Orthorhombic CsYMgSe3 from first principles

CsYMgSe3 was derived from CsYZnSe3 (Cmcm) by replacing Zn by Mg.

We optimised the atoms and lattice with plane-wave r2SCAN in our DFT code, keeping the symmetry. We then ran the hybrid HSE06 (our DFT code) on the result. For comparison we relaxed it with PBEsol (our DFT code) and the machine-learned potential PET-OMAD-S.

Computing times, on virtual CPUs of a shared Intel Xeon server
Method | k-points | One run
r2SCAN (our DFT code) | 6×6×2 | 2.3 min on 2 CPUs
PBEsol (our DFT code) | 6×6×2 | 1.7 min on 2 CPUs
HSE06 (our DFT code) | 3×3×1 | 2.4 min on 1 CPU
DD-r2SCANH (VASP) | 3×3×1 | not given
PET-OMAD-S | n/a | under 1 s on 1 CPU
One run is the wall time to compute the 12-atom cell from scratch, at fixed geometry with those k-points, plus any analysis of its bands, orbitals and charges, which differs between methods. One run of DD-r2SCANH (VASP) leaves out the run for its permittivity.

The crystal is orthorhombic (Cmcm). Its primitive cell in extended XYZ format, in Å:
12
Lattice="-4.2561 0 0 -2.128 8.0316 0 0 0 -11.1895" pbc="T T T"
Mg -2.128 0.627 -8.392
Mg -4.256 7.405 -2.797
Se -2.128 7.179 -8.392
Se -4.256 0.853 -2.797
Se -4.256 6.165 -4.996
Se -2.128 1.867 -6.193
Se -2.128 1.867 -10.591
Se -4.256 6.165 -0.599
Y 0 0 0
Y 0 0 -5.595
Cs -4.256 4.18 -8.392
Cs -2.128 3.851 -2.797

Y has 6 Se at 2.89 to 2.92 Å.

Property | r2SCAN | HSE06 | PBEsol | PET-OMAD-S
Band gap (eV) | 2.91 | 3.38 | 2.33 | n/a
Formation energy (eV/atom) | −1.850 | n/a | −1.582 | −1.588
Volume per atom (Å³) | 31.87 | n/a | 30.52 | 30.47
Mean static permittivity | 10.5 | n/a | 11.7 | n/a
Bulk modulus (GPa) | n/a | n/a | 24 | 23
Harmonic-mean electron mass (m_e) | n/a | n/a | 0.547 | n/a

In r2SCAN the gap is indirect; the valence edge is mainly Se p; the conduction edge is mainly Y d. The hybrid DD-r2SCANH in the program VASP disagrees on the band gap, giving 4.24 eV.

At 0 K, r2SCAN finds no imaginary vibration at the zone centre.